Tetragonal TiPd2Sb from first principles

This crystal was built from TiCu2Sb (P4/mmm) by replacing Cu by Pd.

Method
Our DFT code relaxed the cell in r2SCAN, with our DFT code's soft PAW datasets, plane waves to 500 eV, Gaussian smearing of 0.1 eV. A copy was also relaxed with the hybrid HSE06 (our DFT code).

Computing times, on virtual CPUs of a shared AMD EPYC server
Method | k-points | One run
r2SCAN (our DFT code) | 9×9×9 | 26 s on 1 CPU
r2SCAN+SOC (our DFT code) | 9×9×9 | 73 s on 1 CPU
MS-B86bl (VASP) | 9×9×9 | not given
HSE06 (our DFT code) | 7×7×7 | 36 s on 2 CPUs
HISS (our DFT code) | 7×7×7 | 33 s on 2 CPUs
One run is the wall time to compute the 4-atom cell from scratch, at fixed geometry with those k-points, plus any analysis of its bands, orbitals and charges, which differs between methods.

The plasma energy is the unscreened one, from the bands' slopes on the Fermi surface, which was sampled on a fine grid of its own, and not on the k-mesh. It is not the plasmon's energy, which is shifted by transitions between bands. Among metals that have been measured, Drude fits to optical data mostly come within 10% of such values for simple and noble metals. They are up to about 40% lower for transition metals and their compounds, and lower still for strongly correlated ones. The mean over directions is a root mean square. The resistivity is only the part that phonons cause in a perfect, ordered crystal, by the Boltzmann equation with harmonic phonons and no thermal expansion. In tests, half of 74 compounds measured 1.1 to 2 times r2SCAN's value, or 1.2 to 2.1 times PBEsol's, in part from their defects. A quarter measured more, carbides often several times as much, and a few about a third less than was computed. The mean over directions is the inverse of the mean conductivity, and is near a polycrystal's value. HSE06 tends to make a metal's bands too wide and its moments too large, so a GGA is often nearer to measurement.

Structure
The crystal is tetragonal (P4/mmm). Its primitive cell in POSCAR format:
TiPd2Sb
1.0
4.0214 0 0
0 4.0214 0
0 0 4.119
Ti Pd Sb
1 2 1
Direct
0 0 0
0 0.5 0.5
0.5 0 0.5
0.5 0.5 0

Stability
At 0 K, r2SCAN finds no imaginary vibration in a supercell of 108 atoms.

Properties
Formation energy (eV/atom): r2SCAN gives −0.524, HSE06 gives −0.657
Volume per atom (Å³): r2SCAN gives 16.65, HSE06 gives 16.49
Resistivity from phonons at 300 K (mean over directions), in μΩ cm: r2SCAN gives 28.0
Drude plasma energy (mean over directions), in eV: r2SCAN gives 3.47

It has no band gap in r2SCAN, and the states at the Fermi level are mainly Ti d and Pd d. It has none in HSE06 or HISS either. BLYP in the program VASP disagrees on the volume per atom, giving 18.06 Å³.